Relaxed structures: IrCo2Cu2Al10

Biaxial strain was applied to IrCo2Cu2Al10 in the (001) plane. Positive strain is tensile. The atoms and the rest of the lattice relaxed, so that the only stress is the imposed one.

IrCo2Cu2Al10 (P4mm), relaxed in PBEsol (Quantum ESPRESSO) (doubtful):
{"group": "P4mm", "cell": {"a": 4.174, "c": 13.399}, "sites": [["Al", "2c", 0, 0.5, 0.1061], ["Al", "2c", 0, 0.5, 0.2988], ["Al", "2c", 0, 0.5, 0.5029], ["Al", "2c", 0, 0.5, 0.6941], ["Al", "2c", 0, 0.5, 0.8983], ["Co", "1a", 0, 0, 0.2063], ["Co", "1a", 0, 0, 0.5981], ["Cu", "1a", 0, 0, 0.4003], ["Cu", "1a", 0, 0, 0.7949], ["Ir", "1a", 0, 0, 0.9998]]}

IrCo2Cu2Al10 (P4mm), +1% biaxial strain in the (001) plane, relaxed in PBEsol (Quantum ESPRESSO) (doubtful):
{"group": "P4mm", "cell": {"a": 4.215, "c": 13.323}, "sites": [["Al", "2c", 0, 0.5, 0.1055], ["Al", "2c", 0, 0.5, 0.2987], ["Al", "2c", 0, 0.5, 0.5029], ["Al", "2c", 0, 0.5, 0.6944], ["Al", "2c", 0, 0.5, 0.8988], ["Co", "1a", 0, 0, 0.2065], ["Co", "1a", 0, 0, 0.5983], ["Cu", "1a", 0, 0, 0.4003], ["Cu", "1a", 0, 0, 0.7948], ["Ir", "1a", 0, 0, 0.9995]]}

IrCo2Cu2Al10 (P4mm), +2% biaxial strain in the (001) plane, relaxed in PBEsol (Quantum ESPRESSO) (doubtful):
{"group": "P4mm", "cell": {"a": 4.257, "c": 13.255}, "sites": [["Al", "2c", 0, 0.5, 0.105], ["Al", "2c", 0, 0.5, 0.2987], ["Al", "2c", 0, 0.5, 0.5029], ["Al", "2c", 0, 0.5, 0.6948], ["Al", "2c", 0, 0.5, 0.8989], ["Co", "1a", 0, 0, 0.2066], ["Co", "1a", 0, 0, 0.5985], ["Cu", "1a", 0, 0, 0.4005], ["Cu", "1a", 0, 0, 0.7947], ["Ir", "1a", 0, 0, 0.9991]]}

IrCo2Cu2Al10 (P4mm), +3% biaxial strain in the (001) plane, relaxed in PBEsol (Quantum ESPRESSO) (doubtful):
{"group": "P4mm", "cell": {"a": 4.299, "c": 13.192}, "sites": [["Al", "2c", 0, 0.5, 0.1046], ["Al", "2c", 0, 0.5, 0.2988], ["Al", "2c", 0, 0.5, 0.5028], ["Al", "2c", 0, 0.5, 0.6952], ["Al", "2c", 0, 0.5, 0.899], ["Co", "1a", 0, 0, 0.2065], ["Co", "1a", 0, 0, 0.5988], ["Cu", "1a", 0, 0, 0.4007], ["Cu", "1a", 0, 0, 0.7946], ["Ir", "1a", 0, 0, 0.9988]]}

IrCo2Cu2Al10 (P4mm), +3% biaxial strain in the (001) plane, other dimensions held, relaxed in PBEsol (Quantum ESPRESSO) (doubtful):
{"group": "P4mm", "cell": {"a": 4.299, "c": 13.397}, "sites": [["Al", "2c", 0, 0.5, 0.1047], ["Al", "2c", 0, 0.5, 0.2983], ["Al", "2c", 0, 0.5, 0.5031], ["Al", "2c", 0, 0.5, 0.6949], ["Al", "2c", 0, 0.5, 0.8994], ["Co", "1a", 0, 0, 0.2064], ["Co", "1a", 0, 0, 0.5987], ["Cu", "1a", 0, 0, 0.4003], ["Cu", "1a", 0, 0, 0.7949], ["Ir", "1a", 0, 0, 0.9991]]}
